Crystal record: HfTiAg4Al2 (P-6m2)

HfTiAg4Al2 was derived from HfTiPd4Al2 (P-6m2) by replacing Pd by Ag.

We optimised the atoms and lattice with plane-wave r2SCAN, keeping the symmetry. We then ran the hybrid HSE06 on the result. For comparison we relaxed it with PBEsol and the machine-learned potential PET-OMat-S.

Computing times, on virtual CPUs of a shared AMD EPYC server
Method | k-points | One run
r2SCAN | 9×9×4 | 62 s on 1 CPU
PBEsol | 9×9×4 | 43 s on 1 CPU
r2SCAN+SOC | 9×9×4 | 74 s on 2 CPUs
HSE06 | 7×7×3 | 41 s on 4 CPUs
PET-OMat-S | n/a | under 1 s on 1 CPU
One run is the wall time to compute the 8-atom cell from scratch, at fixed geometry with those k-points, plus any analysis of its bands, orbitals and charges, which differs between methods.

HSE06 tends to make a metal's bands too wide and its moments too large, so a GGA is often nearer to measurement. The density of states is a broadened average over interpolated bands, and can be 20% or more from the value at the Fermi level itself.

Property | Method and value
Formation energy (eV/atom) | r2SCAN gives −0.015, PBEsol gives −0.077, PET-OMat-S gives −0.038
Volume per atom (Å³) | r2SCAN gives 17.72, PBEsol gives 17.38, PET-OMat-S gives 18.07
Bulk modulus (GPa) | PBEsol gives 127, PET-OMat-S gives 109
Density of states at E_F (states/eV per atom) | r2SCAN gives 0.47, HSE06 gives 0.36, PBEsol gives 0.48
Shear modulus (GPa) | PBEsol gives 52, PET-OMat-S gives 43
Debye temperature from elasticity (K) | PBEsol gives 318, PET-OMat-S gives 290

It has no band gap in r2SCAN, and the states at the Fermi level are mainly Ti d and Hf d. It has none in HSE06 either.

At 0 K, PBEsol finds an imaginary vibration in a supercell of 256 atoms, which may only come from too few k-points.

data_HfTiAg4Al2
_symmetry_space_group_name_H-M 'P-6m2'
_symmetry_Int_Tables_number 187
_cell_length_a 4.416
_cell_length_b 4.416
_cell_length_c 8.395
_cell_angle_alpha 90
_cell_angle_beta 90
_cell_angle_gamma 120
loop_
_atom_site_label
_atom_site_fract_x
_atom_site_fract_y
_atom_site_fract_z
Al1 0.3333 0.6667 0.2773
Ti1 0 0 0.5
Ag1 0.6667 0.3333 0.3398
Ag2 0 0 0.1643
Hf1 0.6667 0.3333 0